Relaxed structures: TaMoSe4

Sheets with different numbers of (100) layers were taken from layered TaMoSe4, stacked as in the bulk. Indices refer to the conventional cell of the ordered crystal (Pmma). On the hexagonal axes of the simpler crystal in which Mo and Ta aren't told apart, (100) is of the type {0001}. Each sheet stands free in vacuum, and its atoms and in-plane lattice relaxed.

TaMoSe4 (Pmma), relaxed in rVV10:
{"group": "Pmma", "cell": {"a": 13.028, "b": 3.426, "c": 5.947}, "sites": [["Mo", "2e", 0.25, 0, 0.6668], ["Se", "4i", 0.1207, 0, 0.3334], ["Se", "4j", 0.12, 0.5, 0.8259], ["Ta", "2f", 0.25, 0.5, 0.1593]]}

A sheet of TaMoSe4 (Pmma), 1 layer, relaxed in r2SCAN+D3(BJ):
6
Lattice="3.3902 0 0 0 5.8805 0 0 0 16.3869" pbc="T T F"
Se 0 3.926 6.53
Se 1.695 1.022 6.556
Mo 0 1.992 8.193
Ta 1.695 4.903 8.193
Se 1.695 1.022 9.831
Se 0 3.926 9.857

A sheet of TaMoSe4 (Pmma), 1 layer, relaxed in rVV10:
6
Lattice="3.4326 0 0 0 5.9548 0 0 0 16.3869" pbc="T T F"
Se 1.716 1.036 6.511
Se 0 3.972 6.508
Mo 0 1.998 8.193
Ta 1.716 4.988 8.193
Se 1.716 1.036 9.876
Se 0 3.972 9.879

A sheet of TaMoSe4 (Pmma), 2 layers, relaxed in r2SCAN+D3(BJ):
12
Lattice="3.385 0 0 0 5.8747 0 0 0 22.9021" pbc="T T F"
Se 1.692 0.998 6.593
Se 0 3.896 6.559
Mo 0 1.97 8.233
Ta 1.692 4.87 8.227
Se 1.692 0.993 9.862
Se 0 3.9 9.893
Se 0 1.975 13.009
Se 1.692 4.882 13.04
Ta 1.692 1.004 14.675
Mo 0 3.905 14.669
Se 0 1.978 16.343
Se 1.692 4.877 16.309

A sheet of TaMoSe4 (Pmma), 2 layers, relaxed in rVV10:
12
Lattice="3.4307 0 0 0 5.9513 0 0 0 22.9021" pbc="T T F"
Se 1.715 1.032 6.511
Se 0 3.96 6.516
Mo 0 1.981 8.206
Ta 1.715 4.99 8.199
Se 1.715 1.027 9.889
Se 0 3.963 9.881
Se 0 1.988 13.021
Se 1.715 4.924 13.013
Ta 1.715 0.961 14.703
Mo 0 3.97 14.696
Se 0 1.991 16.386
Se 1.715 4.919 16.391

A sheet of TaMoSe4 (Pmma), 3 layers, relaxed in r2SCAN+D3(BJ):
18
Lattice="3.383 0 0 0 5.871 0 0 0 29.4173" pbc="T T F"
Se 1.691 1.011 6.644
Se 0 3.906 6.612
Mo 0 1.98 8.287
Ta 1.691 4.884 8.28
Se 1.691 1.006 9.917
Se 0 3.911 9.944
Se 0 1.974 13.046
Se 1.691 4.873 13.073
Ta 1.691 0.994 14.709
Mo 0 3.904 14.709
Se 1.691 4.873 16.345
Se 0 1.974 16.371
Se 1.691 1.006 19.5
Se 0 3.911 19.473
Mo 0 1.98 21.13
Ta 1.691 4.884 21.137
Se 1.691 1.011 22.774
Se 0 3.906 22.805

A sheet of TaMoSe4 (Pmma), 3 layers, relaxed in rVV10:
18
Lattice="3.4294 0 0 0 5.9514 0 0 0 29.4173" pbc="T T F"
Se 1.715 1.033 6.516
Se 0 3.962 6.516
Mo 0 1.985 8.21
Ta 1.715 4.989 8.202
Se 1.715 1.028 9.891
Se 0 3.966 9.886
Se 0 1.992 13.025
Se 1.715 4.926 13.022
Ta 1.715 0.965 14.709
Mo 0 3.972 14.709
Se 0 1.992 16.393
Se 1.715 4.926 16.395
Se 1.715 1.028 19.526
Se 0 3.966 19.531
Mo 0 1.985 21.207
Ta 1.715 4.989 21.215
Se 1.715 1.033 22.901
Se 0 3.962 22.902

A sheet of TaMoSe4 (Pmma), 4 layers, relaxed in r2SCAN+D3(BJ):
24
Lattice="3.3823 0 0 0 5.8707 0 0 0 35.9325" pbc="T T F"
Se 0 3.905 6.642
Se 1.691 1.008 6.679
Mo 0 1.981 8.32
Ta 1.691 4.876 8.314
Se 1.691 1.003 9.948
Se 0 3.909 9.981
Se 0 1.971 13.089
Se 1.691 4.87 13.116
Ta 1.691 0.99 14.753
Mo 0 3.902 14.753
Se 0 1.97 16.415
Se 1.691 4.87 16.389
Se 1.691 1.001 19.543
Se 0 3.901 19.517
Mo 0 1.969 21.179
Ta 1.691 4.88 21.18
Se 1.691 1.001 22.816
Se 0 3.9 22.844
Se 0 1.962 25.952
Se 1.691 4.868 25.984
Ta 1.691 0.995 27.619
Mo 0 3.89 27.612
Se 0 1.966 29.29
Se 1.691 4.863 29.253

A sheet of TaMoSe4 (Pmma), 4 layers, relaxed in rVV10:
24
Lattice="3.4289 0 0 0 5.9514 0 0 0 35.9325" pbc="T T F"
Se 1.714 1.026 6.53
Se 0 3.955 6.529
Mo 0 1.979 8.225
Ta 1.714 4.982 8.217
Se 1.714 1.021 9.905
Se 0 3.959 9.901
Se 0 1.988 13.034
Se 1.714 4.921 13.032
Ta 1.714 0.96 14.719
Mo 0 3.967 14.72
Se 0 1.988 16.402
Se 1.714 4.922 16.406
Se 1.714 1.03 19.527
Se 0 3.964 19.53
Mo 0 1.984 21.213
Ta 1.714 4.992 21.214
Se 1.714 1.031 22.901
Se 0 3.963 22.899
Se 0 1.992 26.032
Se 1.714 4.931 26.027
Ta 1.714 0.969 27.716
Mo 0 3.973 27.708
Se 0 1.997 29.403
Se 1.714 4.925 29.402
